Relaxed structures: SrHfO3

Biaxial strain was applied to SrHfO3 in the (001) plane. Positive strain is tensile. The atoms and the rest of the lattice relaxed, so that the only stress is the imposed one.

SrHfO3 (I4/mcm), relaxed in optB88-vdW (VASP):
{"group": "I4/mcm", "cell": {"a": 5.75, "c": 8.311}, "sites": [["Hf", "4c", 0, 0, 0], ["O", "4a", 0, 0, 0.25], ["O", "8h", 0.1958, 0.3042, 0.5], ["Sr", "4b", 0, 0.5, 0.25]]}

SrHfO3 (I4/mcm), relaxed in rMS-RPBEl (VASP):
{"group": "I4/mcm", "cell": {"a": 5.788, "c": 8.318}, "sites": [["Hf", "4c", 0, 0, 0], ["O", "4a", 0, 0, 0.25], ["O", "8h", 0.2016, 0.2984, 0.5], ["Sr", "4b", 0, 0.5, 0.25]]}

SrHfO3 (I4/mcm), +1% biaxial strain in the (001) plane, relaxed in r2SCAN (our DFT code):
{"group": "I4/mcm", "cell": {"a": 5.8, "c": 8.254}, "sites": [["Hf", "4c", 0, 0, 0], ["O", "4a", 0, 0, 0.25], ["O", "8h", 0.1993, 0.3007, 0.5], ["Sr", "4b", 0, 0.5, 0.25]]}

SrHfO3 (I4/mcm), +1% biaxial strain in the (001) plane, relaxed in PBEsol (our DFT code):
{"group": "I4/mcm", "cell": {"a": 5.771, "c": 8.232}, "sites": [["Hf", "4c", 0, 0, 0], ["O", "4a", 0, 0, 0.25], ["O", "8h", 0.1959, 0.3041, 0.5], ["Sr", "4b", 0, 0.5, 0.25]]}

SrHfO3 (I4/mcm), +1% biaxial strain in the (001) plane, relaxed in optB88-vdW (VASP):
{"group": "I4/mcm", "cell": {"a": 5.808, "c": 8.27}, "sites": [["Hf", "4c", 0, 0, 0], ["O", "4a", 0, 0, 0.25], ["O", "8h", 0.1992, 0.3008, 0.5], ["Sr", "4b", 0, 0.5, 0.25]]}

SrHfO3 (I4/mcm), +1% biaxial strain in the (001) plane, relaxed in rMS-RPBEl (VASP):
{"group": "I4/mcm", "cell": {"a": 5.846, "c": 8.277}, "sites": [["Hf", "4c", 0, 0, 0], ["O", "4a", 0, 0, 0.25], ["O", "8h", 0.2055, 0.2945, 0.5], ["Sr", "4b", 0, 0.5, 0.25]]}

SrHfO3 (I4/mcm), +2% biaxial strain in the (001) plane, relaxed in r2SCAN (our DFT code):
{"group": "I4/mcm", "cell": {"a": 5.858, "c": 8.216}, "sites": [["Hf", "4c", 0, 0, 0], ["O", "4a", 0, 0, 0.25], ["O", "8h", 0.2025, 0.2975, 0.5], ["Sr", "4b", 0, 0.5, 0.25]]}

SrHfO3 (I4/mcm), +2% biaxial strain in the (001) plane, relaxed in PBEsol (our DFT code):
{"group": "I4/mcm", "cell": {"a": 5.829, "c": 8.196}, "sites": [["Hf", "4c", 0, 0, 0], ["O", "4a", 0, 0, 0.25], ["O", "8h", 0.1989, 0.3011, 0.5], ["Sr", "4b", 0, 0.5, 0.25]]}

SrHfO3 (I4/mcm), +2% biaxial strain in the (001) plane, relaxed in optB88-vdW (VASP):
{"group": "I4/mcm", "cell": {"a": 5.865, "c": 8.232}, "sites": [["Hf", "4c", 0, 0, 0], ["O", "4a", 0, 0, 0.25], ["O", "8h", 0.2025, 0.2975, 0.5], ["Sr", "4b", 0, 0.5, 0.25]]}

SrHfO3 (I4/mcm), +2% biaxial strain in the (001) plane, relaxed in rMS-RPBEl (VASP):
{"group": "I4/mcm", "cell": {"a": 5.904, "c": 8.24}, "sites": [["Hf", "4c", 0, 0, 0], ["O", "4a", 0, 0, 0.25], ["O", "8h", 0.2091, 0.2909, 0.5], ["Sr", "4b", 0, 0.5, 0.25]]}

SrHfO3 (I4/mcm), +3% biaxial strain in the (001) plane, relaxed in r2SCAN (our DFT code):
{"group": "I4/mcm", "cell": {"a": 5.915, "c": 8.182}, "sites": [["Hf", "4c", 0, 0, 0], ["O", "4a", 0, 0, 0.25], ["O", "8h", 0.2056, 0.2944, 0.5], ["Sr", "4b", 0, 0.5, 0.25]]}

SrHfO3 (I4/mcm), +3% biaxial strain in the (001) plane, relaxed in PBEsol (our DFT code):
{"group": "I4/mcm", "cell": {"a": 5.886, "c": 8.163}, "sites": [["Hf", "4c", 0, 0, 0], ["O", "4a", 0, 0, 0.25], ["O", "8h", 0.2021, 0.2979, 0.5], ["Sr", "4b", 0, 0.5, 0.25]]}

SrHfO3 (I4/mcm), +3% biaxial strain in the (001) plane, relaxed in optB88-vdW (VASP):
{"group": "I4/mcm", "cell": {"a": 5.923, "c": 8.197}, "sites": [["Hf", "4c", 0, 0, 0], ["O", "4a", 0, 0, 0.25], ["O", "8h", 0.2055, 0.2945, 0.5], ["Sr", "4b", 0, 0.5, 0.25]]}

SrHfO3 (I4/mcm), +3% biaxial strain in the (001) plane, relaxed in rMS-RPBEl (VASP):
{"group": "I4/mcm", "cell": {"a": 5.962, "c": 8.206}, "sites": [["Hf", "4c", 0, 0, 0], ["O", "4a", 0, 0, 0.25], ["O", "8h", 0.2124, 0.2876, 0.5], ["Sr", "4b", 0, 0.5, 0.25]]}

SrHfO3 (I4/mcm), +3% biaxial strain in the (001) plane, other dimensions held, relaxed in r2SCAN (our DFT code):
{"group": "I4/mcm", "cell": {"a": 5.915, "c": 8.294}, "sites": [["Hf", "4c", 0, 0, 0], ["O", "4a", 0, 0, 0.25], ["O", "8h", 0.2055, 0.2945, 0.5], ["Sr", "4b", 0, 0.5, 0.25]]}

SrHfO3 (I4/mcm), +3% biaxial strain in the (001) plane, other dimensions held, relaxed in PBEsol (our DFT code):
{"group": "I4/mcm", "cell": {"a": 5.886, "c": 8.271}, "sites": [["Hf", "4c", 0, 0, 0], ["O", "4a", 0, 0, 0.25], ["O", "8h", 0.202, 0.298, 0.5], ["Sr", "4b", 0, 0.5, 0.25]]}

SrHfO3 (I4/mcm), +3% biaxial strain in the (001) plane, other dimensions held, relaxed in optB88-vdW (VASP):
{"group": "I4/mcm", "cell": {"a": 5.923, "c": 8.311}, "sites": [["Hf", "4c", 0, 0, 0], ["O", "4a", 0, 0, 0.25], ["O", "8h", 0.2052, 0.2948, 0.5], ["Sr", "4b", 0, 0.5, 0.25]]}

SrHfO3 (I4/mcm), +3% biaxial strain in the (001) plane, other dimensions held, relaxed in rMS-RPBEl (VASP):
{"group": "I4/mcm", "cell": {"a": 5.962, "c": 8.318}, "sites": [["Hf", "4c", 0, 0, 0], ["O", "4a", 0, 0, 0.25], ["O", "8h", 0.2126, 0.2874, 0.5], ["Sr", "4b", 0, 0.5, 0.25]]}
